Relaxed structures: SiC

The crystal structure of SiC was changed from Cm to rocksalt, zinc blende, WC type or wurtzite. The composition was held, and the atoms and the lattice relaxed within each structure's symmetry.

SiC (Cm), relaxed in PBEsol (VASP):
{"group": "Cm", "cell": {"a": 9.948, "b": 2.872, "c": 6.231, "beta": 96.52}, "sites": [["C", "2a", 0.1461, 0, 0.3814], ["C", "2a", 0.302, 0, 0.4166], ["C", "2a", 0.3551, 0.5, 0.5294], ["C", "2a", 0.3724, 0, 0.1988], ["Si", "2a", 0.0392, 0, 0.611], ["Si", "2a", 0.062, 0.5, 0.2308], ["Si", "2a", 0.1214, 0.5, 0.8872], ["Si", "2a", 0.3517, 0.5, 0.9949]]}
